Ag2In4Ni2BiSb3 (C2)

Ag2In4Ni2BiSb3 was modelled from AgIn2NiBi2 (F222; itself made from AgIn2 by substitution) by replacing 75% of the Bi by Sb in an ordered pattern.

We optimised the atoms and lattice with plane-wave r2SCAN, keeping the symmetry. For comparison we relaxed it with the hybrid HSE06 and PBEsol.

Computing times, on virtual CPUs of a shared AMD EPYC server
Method | k-points | One run
r2SCAN | 6×5×5 | 3.5 min on 1 CPU
PBEsol | 6×5×5 | 2.2 min on 1 CPU
r2SCAN+rVV10 | 6×5×5 | 2.1 min on 1 CPU
HSE06 | 6×5×5 | 2.8 min on 8 CPUs
PBEsol+DMFT (w2dynamics) | 6×6×6 | not given
One run is the wall time to compute the 12-atom cell from scratch, at fixed geometry with those k-points, plus any analysis of its bands, orbitals and charges, which differs between methods. DMFT's k-points and times are for primitive cells, which can have fewer atoms, and one run covers its bands and all the iterations of its loop.

A machine-learned potential finds that this structure, once disturbed, distorts and gains at least 28 meV per atom. The properties listed below are for a state with no moment on Ni. HSE06 tends to make a metal's bands too wide and its moments too large, so a GGA is often nearer to measurement. The density of states is a broadened average over interpolated bands, and can be 20% or more from the value at the Fermi level itself.

The crystal is monoclinic (C2). Its primitive cell in POSCAR format:
Ag2In4Ni2BiSb3
1.0
-5.6125 0 0.2087
0.1793 -4.8972 -4.8229
-0.1793 -4.8972 4.8229
Ni Ag In Sb Bi
2 2 4 3 1
Direct
0.9676 0.0511 0.9511
0.5324 0.4511 0.5511
0.4678 0.9984 0.9875
0.0322 0.4875 0.4984
0.256 0.6487 0.8324
0.747 0.165 0.3323
0.244 0.3324 0.1487
0.753 0.8323 0.665
0.75 0.3569 0.8569
0.25 0.8419 0.3419
0.25 0.149 0.649
0.75 0.6857 0.1857

Formation energy (eV/atom): r2SCAN gives 0.102, HSE06 gives 0.045, PBEsol gives 0.027
Volume per atom (Å³): r2SCAN gives 22.06, HSE06 gives 21.90, PBEsol gives 21.04
Density of states within 0.4 eV of E_F (states/eV per atom): r2SCAN gives 0.44, HSE06 gives 0.37, PBEsol gives 0.46

It has no band gap in r2SCAN, and the states at the Fermi level are mainly In p, Sb p and Ni d. It has none in HSE06 either. Dynamical mean-field theory (PBEsol+DMFT in w2dynamics; U = 8.5 eV and J = 0.93 eV on Ni d; a static U of 2 eV on Sb p) describes the paramagnet at 600 K. Such results depend on U and J, and some true Mott insulators stay metals. The paramagnet is a Fermi liquid. It has a mass enhancement of 1.1 and no large unscreened d moment.

At 0 K, r2SCAN finds it unstable, with imaginary vibration at the zone centre (down to 50i cm⁻¹). In r2SCAN it is unstable against its elements.